Relaxed structures: Al2AsSb

The As and Sb atoms of Al2AsSb were arranged in different patterns on the sites that they share. All patterns used one cell of 12 atoms with 6 of these sites, and the atoms and the lattice relaxed.

Al2AsSb (Cm), Cm order with 44% unlike pairs, relaxed in PBEsol (VASP):
{"group": "Cm", "cell": {"a": 21.777, "b": 4.193, "c": 7.253, "beta": 109.4}, "sites": [["Al", "2a", 0.1662, 0, 0.4978], ["Al", "2a", 0.175, 0.5, 0.0106], ["Al", "2a", 0.3364, 0, 0.0164], ["Al", "2a", 0.3371, 0.5, 0.4892], ["Al", "2a", 0.4919, 0.5, 0.9901], ["Al", "2a", 0.494, 0, 0.4965], ["As", "2a", 0.2961, 0.5, 0.1279], ["As", "2a", 0.4568, 0.5, 0.6208], ["As", "2a", 0.4571, 0, 0.1268], ["Sb", "2a", 0.1224, 0, 0.1171], ["Sb", "2a", 0.1228, 0.5, 0.6285], ["Sb", "2a", 0.2944, 0, 0.6283]]}

Al2AsSb (Cm), Cm order with 61% unlike pairs, relaxed in PBEsol (VASP):
{"group": "Cm", "cell": {"a": 21.73, "b": 4.192, "c": 7.258, "beta": 109.51}, "sites": [["Al", "2a", 0.0064, 0.5, 0.4948], ["Al", "2a", 0.1635, 0, 0.4819], ["Al", "2a", 0.1723, 0.5, 0.0278], ["Al", "2a", 0.3314, 0.5, 0.5156], ["Al", "2a", 0.3371, 0, 0.9906], ["Al", "2a", 0.4958, 0.5, 0.0069], ["As", "2a", 0.0422, 0, 0.3693], ["As", "2a", 0.2093, 0.5, 0.3877], ["As", "2a", 0.3754, 0.5, 0.8779], ["Sb", "2a", 0.0435, 0.5, 0.8822], ["Sb", "2a", 0.2087, 0, 0.8709], ["Sb", "2a", 0.3764, 0, 0.3781]]}

Al2AsSb (Cm), Cm order with 50% unlike pairs, relaxed in PBEsol (VASP):
{"group": "Cm", "cell": {"a": 7.249, "b": 4.192, "c": 7.268, "beta": 109.37}, "sites": [["Al", "2a", 0.002, 0.5, 0.5131], ["Al", "2a", 0.491, 0.5, 0.9802], ["As", "2a", 0.3713, 0.5, 0.6206], ["Sb", "2a", 0.3727, 0, 0.1248]]}
